Relaxed structures: PtCu3

Biaxial strain was applied to PtCu3 in the (001) plane. Positive strain is tensile. The atoms and the rest of the lattice relaxed, so that the only stress is the imposed one.

PtCu3 (Pm-3m), relaxed in PBEsol+SOC (our DFT code):
{"group": "Pm-3m", "cell": {"a": 3.665}, "sites": [["Cu", "3c", 0, 0.5, 0.5], ["Pt", "1a", 0, 0, 0]]}

PtCu3 (Pm-3m), -1.2% biaxial strain in the (001) plane, relaxed in r2SCAN (our DFT code):
{"group": "P4/mmm", "cell": {"a": 3.639, "c": 3.746}, "sites": [["Cu", "1c", 0.5, 0.5, 0], ["Cu", "2e", 0, 0.5, 0.5], ["Pt", "1a", 0, 0, 0]]}

PtCu3 (Pm-3m), -1.2% biaxial strain in the (001) plane, relaxed in PBEsol (VASP):
{"group": "P4/mmm", "cell": {"a": 3.624, "c": 3.73}, "sites": [["Cu", "1c", 0.5, 0.5, 0], ["Cu", "2e", 0, 0.5, 0.5], ["Pt", "1a", 0, 0, 0]]}

PtCu3 (Pm-3m), -1.2% biaxial strain in the (001) plane, relaxed in r2SCAN-L (VASP):
{"group": "P4/mmm", "cell": {"a": 3.669, "c": 3.78}, "sites": [["Cu", "1c", 0.5, 0.5, 0], ["Cu", "2e", 0, 0.5, 0.5], ["Pt", "1a", 0, 0, 0]]}

PtCu3 (Pm-3m), -1.2% biaxial strain in the (001) plane, relaxed in HSE06 (our DFT code):
{"group": "P4/mmm", "cell": {"a": 3.668, "c": 3.775}, "sites": [["Cu", "1c", 0.5, 0.5, 0], ["Cu", "2e", 0, 0.5, 0.5], ["Pt", "1a", 0, 0, 0]]}

PtCu3 (Pm-3m), +1.2% biaxial strain in the (001) plane, relaxed in r2SCAN (our DFT code):
{"group": "P4/mmm", "cell": {"a": 3.728, "c": 3.62}, "sites": [["Cu", "1c", 0.5, 0.5, 0], ["Cu", "2e", 0, 0.5, 0.5], ["Pt", "1a", 0, 0, 0]]}

PtCu3 (Pm-3m), +1.2% biaxial strain in the (001) plane, relaxed in PBEsol (VASP):
{"group": "P4/mmm", "cell": {"a": 3.712, "c": 3.605}, "sites": [["Cu", "1c", 0.5, 0.5, 0], ["Cu", "2e", 0, 0.5, 0.5], ["Pt", "1a", 0, 0, 0]]}

PtCu3 (Pm-3m), +1.2% biaxial strain in the (001) plane, relaxed in r2SCAN-L (VASP):
{"group": "P4/mmm", "cell": {"a": 3.758, "c": 3.651}, "sites": [["Cu", "1c", 0.5, 0.5, 0], ["Cu", "2e", 0, 0.5, 0.5], ["Pt", "1a", 0, 0, 0]]}

PtCu3 (Pm-3m), +1.2% biaxial strain in the (001) plane, relaxed in HSE06 (our DFT code):
{"group": "P4/mmm", "cell": {"a": 3.757, "c": 3.648}, "sites": [["Cu", "1c", 0.5, 0.5, 0], ["Cu", "2e", 0, 0.5, 0.5], ["Pt", "1a", 0, 0, 0]]}

PtCu3 (Pm-3m), +2.4% biaxial strain in the (001) plane, relaxed in r2SCAN (our DFT code):
{"group": "P4/mmm", "cell": {"a": 3.772, "c": 3.555}, "sites": [["Cu", "1c", 0.5, 0.5, 0], ["Cu", "2e", 0, 0.5, 0.5], ["Pt", "1a", 0, 0, 0]]}

PtCu3 (Pm-3m), +2.4% biaxial strain in the (001) plane, relaxed in PBEsol (VASP):
{"group": "P4/mmm", "cell": {"a": 3.756, "c": 3.54}, "sites": [["Cu", "1c", 0.5, 0.5, 0], ["Cu", "2e", 0, 0.5, 0.5], ["Pt", "1a", 0, 0, 0]]}

PtCu3 (Pm-3m), +2.4% biaxial strain in the (001) plane, relaxed in PBEsol+SOC (our DFT code):
{"group": "P4/mmm", "cell": {"a": 3.753, "c": 3.535}, "sites": [["Cu", "1c", 0.5, 0.5, 0], ["Cu", "2e", 0, 0.5, 0.5], ["Pt", "1a", 0, 0, 0]]}

PtCu3 (Pm-3m), +2.4% biaxial strain in the (001) plane, relaxed in r2SCAN-L (VASP):
{"group": "P4/mmm", "cell": {"a": 3.802, "c": 3.592}, "sites": [["Cu", "1c", 0.5, 0.5, 0], ["Cu", "2e", 0, 0.5, 0.5], ["Pt", "1a", 0, 0, 0]]}

PtCu3 (Pm-3m), +2.4% biaxial strain in the (001) plane, relaxed in HSE06 (our DFT code):
{"group": "P4/mmm", "cell": {"a": 3.801, "c": 3.584}, "sites": [["Cu", "1c", 0.5, 0.5, 0], ["Cu", "2e", 0, 0.5, 0.5], ["Pt", "1a", 0, 0, 0]]}

PtCu3 (Pm-3m), +2.4% biaxial strain in the (001) plane, relaxed in AM05 (SIESTA):
{"group": "P4/mmm", "cell": {"a": 3.748, "c": 3.519}, "sites": [["Cu", "1c", 0.5, 0.5, 0], ["Cu", "2e", 0, 0.5, 0.5], ["Pt", "1a", 0, 0, 0]]}

PtCu3 (Pm-3m), +2.4% biaxial strain in the (001) plane, other dimensions held, relaxed in r2SCAN (our DFT code):
{"group": "P4/mmm", "cell": {"a": 3.772, "c": 3.684}, "sites": [["Cu", "1c", 0.5, 0.5, 0], ["Cu", "2e", 0, 0.5, 0.5], ["Pt", "1a", 0, 0, 0]]}

PtCu3 (Pm-3m), +2.4% biaxial strain in the (001) plane, other dimensions held, relaxed in PBEsol (VASP):
{"group": "P4/mmm", "cell": {"a": 3.756, "c": 3.668}, "sites": [["Cu", "1c", 0.5, 0.5, 0], ["Cu", "2e", 0, 0.5, 0.5], ["Pt", "1a", 0, 0, 0]]}

PtCu3 (Pm-3m), +2.4% biaxial strain in the (001) plane, other dimensions held, relaxed in r2SCAN-L (VASP):
{"group": "P4/mmm", "cell": {"a": 3.802, "c": 3.713}, "sites": [["Cu", "1c", 0.5, 0.5, 0], ["Cu", "2e", 0, 0.5, 0.5], ["Pt", "1a", 0, 0, 0]]}

PtCu3 (Pm-3m), +2.4% biaxial strain in the (001) plane, other dimensions held, relaxed in HSE06 (our DFT code):
{"group": "P4/mmm", "cell": {"a": 3.801, "c": 3.712}, "sites": [["Cu", "1c", 0.5, 0.5, 0], ["Cu", "2e", 0, 0.5, 0.5], ["Pt", "1a", 0, 0, 0]]}
